Relaxed structures: Cs3RbAu4

In Cs3RbAu4, every Rb atom was replaced by Na or K. Each began in the structure of Cs3RbAu4, and the atoms and the lattice relaxed within its symmetry.

Cs3RbAu4 (Pm-3m), relaxed in PBEsol (VASP):
{"group": "Pm-3m", "cell": {"a": 7.071}, "sites": [["Au", "1b", 0.5, 0.5, 0.5], ["Au", "3d", 0, 0, 0.5], ["Cs", "3c", 0, 0.5, 0.5], ["Rb", "1a", 0, 0, 0]]}

Cs3RbAu4 (Pm-3m), relaxed in r2SCAN (VASP):
{"group": "Pm-3m", "cell": {"a": 7.21}, "sites": [["Au", "1b", 0.5, 0.5, 0.5], ["Au", "3d", 0, 0, 0.5], ["Cs", "3c", 0, 0.5, 0.5], ["Rb", "1a", 0, 0, 0]]}

Cs3RbAu4 (Pm-3m), relaxed in LDA (GPAW):
{"group": "Pm-3m", "cell": {"a": 6.854}, "sites": [["Au", "1b", 0.5, 0.5, 0.5], ["Au", "3d", 0, 0, 0.5], ["Cs", "3c", 0, 0.5, 0.5], ["Rb", "1a", 0, 0, 0]]}

Cs3RbAu4 (Pm-3m), relaxed in r2SCAN-L (VASP):
{"group": "Pm-3m", "cell": {"a": 7.245}, "sites": [["Au", "1b", 0.5, 0.5, 0.5], ["Au", "3d", 0, 0, 0.5], ["Cs", "3c", 0, 0.5, 0.5], ["Rb", "1a", 0, 0, 0]]}

Cs3RbAu4 (Pm-3m), relaxed in B3PW91 (VASP):
{"group": "Pm-3m", "cell": {"a": 7.416}, "sites": [["Au", "1b", 0.5, 0.5, 0.5], ["Au", "3d", 0, 0, 0.5], ["Cs", "3c", 0, 0.5, 0.5], ["Rb", "1a", 0, 0, 0]]}

Cs3RbAu4 (Pm-3m), relaxed in PBEsol+D3 (SIESTA):
{"group": "Pm-3m", "cell": {"a": 6.74}, "sites": [["Au", "1b", 0.5, 0.5, 0.5], ["Au", "3d", 0, 0, 0.5], ["Cs", "3c", 0, 0.5, 0.5], ["Rb", "1a", 0, 0, 0]]}

Cs3NaAu4 (Pm-3m), unstable to distortion according to a learned potential, relaxed in PBEsol (VASP):
{"group": "Pm-3m", "cell": {"a": 6.909}, "sites": [["Au", "1b", 0.5, 0.5, 0.5], ["Au", "3d", 0, 0, 0.5], ["Cs", "3c", 0, 0.5, 0.5], ["Na", "1a", 0, 0, 0]]}

Cs3NaAu4 (Pm-3m), unstable to distortion according to a learned potential, relaxed in r2SCAN (VASP):
{"group": "Pm-3m", "cell": {"a": 7.05}, "sites": [["Au", "1b", 0.5, 0.5, 0.5], ["Au", "3d", 0, 0, 0.5], ["Cs", "3c", 0, 0.5, 0.5], ["Na", "1a", 0, 0, 0]]}

Cs3NaAu4 (Pm-3m), unstable to distortion according to a learned potential, relaxed in r2SCAN-L (VASP):
{"group": "Pm-3m", "cell": {"a": 7.095}, "sites": [["Au", "1b", 0.5, 0.5, 0.5], ["Au", "3d", 0, 0, 0.5], ["Cs", "3c", 0, 0.5, 0.5], ["Na", "1a", 0, 0, 0]]}

Cs3NaAu4 (Pm-3m), unstable to distortion according to a learned potential, relaxed in B3PW91 (VASP):
{"group": "Pm-3m", "cell": {"a": 7.234}, "sites": [["Au", "1b", 0.5, 0.5, 0.5], ["Au", "3d", 0, 0, 0.5], ["Cs", "3c", 0, 0.5, 0.5], ["Na", "1a", 0, 0, 0]]}

Cs3NaAu4 (Pm-3m), unstable to distortion according to a learned potential, relaxed in PBEsol+D3 (SIESTA):
{"group": "Pm-3m", "cell": {"a": 6.544}, "sites": [["Au", "1b", 0.5, 0.5, 0.5], ["Au", "3d", 0, 0, 0.5], ["Cs", "3c", 0, 0.5, 0.5], ["Na", "1a", 0, 0, 0]]}

Cs3KAu4 (Pm-3m), relaxed in PBEsol (VASP):
{"group": "Pm-3m", "cell": {"a": 7.022}, "sites": [["Au", "1b", 0.5, 0.5, 0.5], ["Au", "3d", 0, 0, 0.5], ["Cs", "3c", 0, 0.5, 0.5], ["K", "1a", 0, 0, 0]]}

Cs3KAu4 (Pm-3m), relaxed in r2SCAN (VASP):
{"group": "Pm-3m", "cell": {"a": 7.157}, "sites": [["Au", "1b", 0.5, 0.5, 0.5], ["Au", "3d", 0, 0, 0.5], ["Cs", "3c", 0, 0.5, 0.5], ["K", "1a", 0, 0, 0]]}

Cs3KAu4 (Pm-3m), relaxed in LDA (GPAW):
{"group": "Pm-3m", "cell": {"a": 6.807}, "sites": [["Au", "1b", 0.5, 0.5, 0.5], ["Au", "3d", 0, 0, 0.5], ["Cs", "3c", 0, 0.5, 0.5], ["K", "1a", 0, 0, 0]]}

Cs3KAu4 (Pm-3m), relaxed in r2SCAN-L (VASP):
{"group": "Pm-3m", "cell": {"a": 7.195}, "sites": [["Au", "1b", 0.5, 0.5, 0.5], ["Au", "3d", 0, 0, 0.5], ["Cs", "3c", 0, 0.5, 0.5], ["K", "1a", 0, 0, 0]]}

Cs3KAu4 (Pm-3m), relaxed in B3PW91 (VASP):
{"group": "Pm-3m", "cell": {"a": 7.36}, "sites": [["Au", "1b", 0.5, 0.5, 0.5], ["Au", "3d", 0, 0, 0.5], ["Cs", "3c", 0, 0.5, 0.5], ["K", "1a", 0, 0, 0]]}

Cs3KAu4 (Pm-3m), relaxed in PBEsol+D3 (SIESTA):
{"group": "Pm-3m", "cell": {"a": 6.697}, "sites": [["Au", "1b", 0.5, 0.5, 0.5], ["Au", "3d", 0, 0, 0.5], ["Cs", "3c", 0, 0.5, 0.5], ["K", "1a", 0, 0, 0]]}

Cs3KAu4 (Pm-3m), held on the lattice of Cs3RbAu4, relaxed in HSE06 (VASP):
{"group": "Pm-3m", "cell": {"a": 7.394}, "sites": [["Au", "1b", 0.5, 0.5, 0.5], ["Au", "3d", 0, 0, 0.5], ["Cs", "3c", 0, 0.5, 0.5], ["K", "1a", 0, 0, 0]]}

Cs3KAu4 (Pm-3m), held on the lattice of Cs3RbAu4, relaxed in PBEsol (VASP):
{"group": "Pm-3m", "cell": {"a": 7.071}, "sites": [["Au", "1b", 0.5, 0.5, 0.5], ["Au", "3d", 0, 0, 0.5], ["Cs", "3c", 0, 0.5, 0.5], ["K", "1a", 0, 0, 0]]}

Cs3KAu4 (Pm-3m), held on the lattice of Cs3RbAu4, relaxed in r2SCAN (VASP):
{"group": "Pm-3m", "cell": {"a": 7.21}, "sites": [["Au", "1b", 0.5, 0.5, 0.5], ["Au", "3d", 0, 0, 0.5], ["Cs", "3c", 0, 0.5, 0.5], ["K", "1a", 0, 0, 0]]}

Cs3KAu4 (Pm-3m), held on the lattice of Cs3RbAu4, relaxed in r2SCAN-L (VASP):
{"group": "Pm-3m", "cell": {"a": 7.245}, "sites": [["Au", "1b", 0.5, 0.5, 0.5], ["Au", "3d", 0, 0, 0.5], ["Cs", "3c", 0, 0.5, 0.5], ["K", "1a", 0, 0, 0]]}

Cs3KAu4 (Pm-3m), held on the lattice of Cs3RbAu4, relaxed in B3PW91 (VASP):
{"group": "Pm-3m", "cell": {"a": 7.416}, "sites": [["Au", "1b", 0.5, 0.5, 0.5], ["Au", "3d", 0, 0, 0.5], ["Cs", "3c", 0, 0.5, 0.5], ["K", "1a", 0, 0, 0]]}

Cs3KAu4 (Pm-3m), held on the lattice of Cs3RbAu4, relaxed in PBEsol+D3 (SIESTA):
{"group": "Pm-3m", "cell": {"a": 6.74}, "sites": [["Au", "1b", 0.5, 0.5, 0.5], ["Au", "3d", 0, 0, 0.5], ["Cs", "3c", 0, 0.5, 0.5], ["K", "1a", 0, 0, 0]]}
